Relaxed structures: WMoSi2

In WMoSi2, every Mo atom was replaced by V, Ru or Ta. Each began in the structure of WMoSi2, and the atoms and the lattice relaxed within its symmetry.

WMoSi2 (P-6m2), relaxed in PBEsol (our DFT code):
{"group": "P-6m2", "cell": {"a": 3.102, "c": 7.007}, "sites": [["Mo", "1b", 0, 0, 0.5], ["Si", "2h", "1/3", "2/3", 0.2527], ["W", "1a", 0, 0, 0]]}

WMoSi2 (P-6m2), relaxed in BEEF-vdW (VASP):
{"group": "P-6m2", "cell": {"a": 3.133, "c": 7.05}, "sites": [["Mo", "1b", 0, 0, 0.5], ["Si", "2h", "1/3", "2/3", 0.2526], ["W", "1a", 0, 0, 0]]}

WMoSi2 (P-6m2), relaxed in LDA (Quantum ESPRESSO):
{"group": "P-6m2", "cell": {"a": 3.087, "c": 6.953}, "sites": [["Mo", "1b", 0, 0, 0.5], ["Si", "2h", "1/3", "2/3", 0.2526], ["W", "1a", 0, 0, 0]]}

WMoSi2 (P-6m2), relaxed in SCAN (GPAW):
{"group": "P-6m2", "cell": {"a": 3.106, "c": 6.989}, "sites": [["Mo", "1b", 0, 0, 0.5], ["Si", "2h", "1/3", "2/3", 0.2515], ["W", "1a", 0, 0, 0]]}

WVSi2 (P-6m2), relaxed in PBEsol (our DFT code):
{"group": "P-6m2", "cell": {"a": 2.925, "c": 7.458}, "sites": [["Si", "2h", "1/3", "2/3", 0.2567], ["V", "1b", 0, 0, 0.5], ["W", "1a", 0, 0, 0]]}

WVSi2 (P-6m2), relaxed in BEEF-vdW (VASP):
{"group": "P-6m2", "cell": {"a": 2.957, "c": 7.481}, "sites": [["Si", "2h", "1/3", "2/3", 0.2567], ["V", "1b", 0, 0, 0.5], ["W", "1a", 0, 0, 0]]}

WVSi2 (P-6m2), relaxed in LDA (Quantum ESPRESSO):
{"group": "P-6m2", "cell": {"a": 2.91, "c": 7.39}, "sites": [["Si", "2h", "1/3", "2/3", 0.2573], ["V", "1b", 0, 0, 0.5], ["W", "1a", 0, 0, 0]]}

WVSi2 (P-6m2), relaxed in SCAN (GPAW):
{"group": "P-6m2", "cell": {"a": 2.944, "c": 7.396}, "sites": [["Si", "2h", "1/3", "2/3", 0.2548], ["V", "1b", 0, 0, 0.5], ["W", "1a", 0, 0, 0]]}

WRuSi2 (P-6m2), relaxed in PBEsol (our DFT code):
{"group": "P-6m2", "cell": {"a": 3.176, "c": 6.506}, "sites": [["Ru", "1b", 0, 0, 0.5], ["Si", "2h", "1/3", "2/3", 0.2609], ["W", "1a", 0, 0, 0]]}

WRuSi2 (P-6m2), relaxed in BEEF-vdW (VASP):
{"group": "P-6m2", "cell": {"a": 3.209, "c": 6.559}, "sites": [["Ru", "1b", 0, 0, 0.5], ["Si", "2h", "1/3", "2/3", 0.2604], ["W", "1a", 0, 0, 0]]}

WRuSi2 (P-6m2), relaxed in LDA (Quantum ESPRESSO):
{"group": "P-6m2", "cell": {"a": 3.161, "c": 6.455}, "sites": [["Ru", "1b", 0, 0, 0.5], ["Si", "2h", "1/3", "2/3", 0.261], ["W", "1a", 0, 0, 0]]}

WRuSi2 (P-6m2), relaxed in SCAN (GPAW):
{"group": "P-6m2", "cell": {"a": 3.175, "c": 6.48}, "sites": [["Ru", "1b", 0, 0, 0.5], ["Si", "2h", "1/3", "2/3", 0.2598], ["W", "1a", 0, 0, 0]]}

WTaSi2 (P-6m2), relaxed in r2SCAN (our DFT code):
{"group": "P-6m2", "cell": {"a": 3.098, "c": 7.408}, "sites": [["Si", "2h", "1/3", "2/3", 0.2397], ["Ta", "1b", 0, 0, 0.5], ["W", "1a", 0, 0, 0]]}

WTaSi2 (P-6m2), relaxed in BEEF-vdW (VASP):
{"group": "P-6m2", "cell": {"a": 3.094, "c": 7.505}, "sites": [["Si", "2h", "1/3", "2/3", 0.2405], ["Ta", "1b", 0, 0, 0.5], ["W", "1a", 0, 0, 0]]}

WTaSi2 (P-6m2), relaxed in LDA (Quantum ESPRESSO):
{"group": "P-6m2", "cell": {"a": 3.04, "c": 7.438}, "sites": [["Si", "2h", "1/3", "2/3", 0.2407], ["Ta", "1b", 0, 0, 0.5], ["W", "1a", 0, 0, 0]]}

WTaSi2 (P-6m2), relaxed in SCAN (GPAW):
{"group": "P-6m2", "cell": {"a": 3.065, "c": 7.441}, "sites": [["Si", "2h", "1/3", "2/3", 0.2394], ["Ta", "1b", 0, 0, 0.5], ["W", "1a", 0, 0, 0]]}

WTaSi2 (P-6m2), held on the lattice of WMoSi2, relaxed in r2SCAN (our DFT code):
{"group": "P-6m2", "cell": {"a": 3.13, "c": 6.978}, "sites": [["Si", "2h", "1/3", "2/3", 0.2403], ["Ta", "1b", 0, 0, 0.5], ["W", "1a", 0, 0, 0]]}

WTaSi2 (P-6m2), held on the lattice of WMoSi2, relaxed in PBEsol (our DFT code):
{"group": "P-6m2", "cell": {"a": 3.102, "c": 7.007}, "sites": [["Si", "2h", "1/3", "2/3", 0.2412], ["Ta", "1b", 0, 0, 0.5], ["W", "1a", 0, 0, 0]]}

WTaSi2 (P-6m2), held on the lattice of WMoSi2, relaxed in BEEF-vdW (VASP):
{"group": "P-6m2", "cell": {"a": 3.133, "c": 7.051}, "sites": [["Si", "2h", "1/3", "2/3", 0.241], ["Ta", "1b", 0, 0, 0.5], ["W", "1a", 0, 0, 0]]}

WTaSi2 (P-6m2), held on the lattice of WMoSi2, relaxed in LDA (Quantum ESPRESSO):
{"group": "P-6m2", "cell": {"a": 3.087, "c": 6.953}, "sites": [["Si", "2h", "1/3", "2/3", 0.2414], ["Ta", "1b", 0, 0, 0.5], ["W", "1a", 0, 0, 0]]}

WTaSi2 (P-6m2), held on the lattice of WMoSi2, relaxed in SCAN (GPAW):
{"group": "P-6m2", "cell": {"a": 3.106, "c": 6.988}, "sites": [["Si", "2h", "1/3", "2/3", 0.2401], ["Ta", "1b", 0, 0, 0.5], ["W", "1a", 0, 0, 0]]}
